Tetragonal Zn3PbSn2P6 from first principles

The starting structure is that of ZnSnP2 (P-4m2), with 1/3 of the Sn replaced by Pb in one ordered arrangement.

Structure relaxed by PBE in the program VASP. Also run on that structure: the hybrid HSE03 (VASP). Relaxed separately: the machine-learned potential SevenNet-l3i5.

Computing times, on virtual CPUs of a shared server
Method | k-points | One run
PBE (VASP) | 6×6×2 | 3.4 min on 1 CPU
HSE03 (VASP) | 3×3×1 | 4 min on 2 CPUs
SevenNet-l3i5 | n/a | under 1 s on 1 CPU
One run is the wall time to compute the 12-atom cell from scratch, at fixed geometry with those k-points, plus any analysis of its bands, orbitals and charges, which differs between methods.

Spin-orbit coupling is left out of the properties listed below, though the crystal holds Pb. The formation energy's elemental references include orthorhombic P.

The crystal is tetragonal (P-4m2). Its primitive cell in fractional coordinates:
a, b, c = 4.076, 4.076, 17.092 Å; α, β, γ = 90°, 90°, 90°
P 0 0.5 0.0745
P 0.5 0 0.2551
P 0 0.5 0.4031
P 0.5 0 0.5969
P 0 0.5 0.7449
P 0.5 0 0.9255
Zn 0 0 0
Zn 0 0 0.3299
Zn 0 0 0.6701
Sn 0.5 0.5 0.1648
Sn 0.5 0.5 0.8352
Pb 0.5 0.5 0.5

Zn has 4 P at 2.39 to 2.41 Å; Sn has 4 P at 2.56 Å.

At 0 K, PBE finds no imaginary vibration at the zone centre.

Property | PBE | HSE03 | SevenNet-l3i5
Band gap (eV) | 0.11 | 0.68 | n/a
Formation energy (eV/atom) | −0.131 | n/a | −0.140
Volume per atom (Å³) | 23.66 | n/a | 23.89
Bulk modulus (GPa) | 63 | n/a | 59
Shear modulus (GPa) | 37 | n/a | 28
Highest TO phonon at Γ (cm⁻¹) | 339 | n/a | 316

The PBE gap is so narrow that the bands may be crossed or inverted. The hybrid HSE06@PBE in the program GPAW has no result, as it needs a gap in the underlying bands, and they have none.